Relaxed structures: NaInS2

In NaInS2, every In atom was replaced by Al, Sc or Ga. Each began in the structure of NaInS2, and the atoms and the lattice relaxed within its symmetry.

NaInS2 (P-3m1), relaxed in vdW-DF-C09 (SIESTA):
{"group": "P-3m1", "cell": {"a": 3.805, "c": 6.782}, "sites": [["In", "1b", 0, 0, 0.5], ["Na", "1a", 0, 0, 0], ["S", "2d", "1/3", "2/3", 0.279]]}

NaAlS2 (P-3m1), relaxed in vdW-DF-C09 (SIESTA):
{"group": "P-3m1", "cell": {"a": 3.553, "c": 6.617}, "sites": [["Al", "1b", 0, 0, 0.5], ["Na", "1a", 0, 0, 0], ["S", "2d", "1/3", "2/3", 0.2968]]}

NaScS2 (P-3m1), relaxed in vdW-DF-C09 (SIESTA):
{"group": "P-3m1", "cell": {"a": 3.695, "c": 6.768}, "sites": [["Na", "1a", 0, 0, 0], ["S", "2d", "1/3", "2/3", 0.285], ["Sc", "1b", 0, 0, 0.5]]}

NaGaS2 (P-3m1), relaxed in PBEsol (Quantum ESPRESSO):
{"group": "P-3m1", "cell": {"a": 3.578, "c": 6.634}, "sites": [["Ga", "1b", 0, 0, 0.5], ["Na", "1a", 0, 0, 0], ["S", "2d", "1/3", "2/3", 0.2961]]}

NaGaS2 (P-3m1), relaxed in vdW-DF-C09 (SIESTA):
{"group": "P-3m1", "cell": {"a": 3.612, "c": 6.649}, "sites": [["Ga", "1b", 0, 0, 0.5], ["Na", "1a", 0, 0, 0], ["S", "2d", "1/3", "2/3", 0.2929]]}

NaGaS2 (P-3m1), held on the lattice of NaInS2, relaxed in r2SCAN (VASP):
{"group": "P-3m1", "cell": {"a": 3.796, "c": 6.757}, "sites": [["Ga", "1b", 0, 0, 0.5], ["Na", "1a", 0, 0, 0], ["S", "2d", "1/3", "2/3", 0.3028]]}

NaGaS2 (P-3m1), held on the lattice of NaInS2, relaxed in PBEsol (Quantum ESPRESSO):
{"group": "P-3m1", "cell": {"a": 3.776, "c": 6.766}, "sites": [["Ga", "1b", 0, 0, 0.5], ["Na", "1a", 0, 0, 0], ["S", "2d", "1/3", "2/3", 0.3043]]}

NaGaS2 (P-3m1), held on the lattice of NaInS2, relaxed in vdW-DF-C09 (SIESTA):
{"group": "P-3m1", "cell": {"a": 3.805, "c": 6.782}, "sites": [["Ga", "1b", 0, 0, 0.5], ["Na", "1a", 0, 0, 0], ["S", "2d", "1/3", "2/3", 0.3005]]}
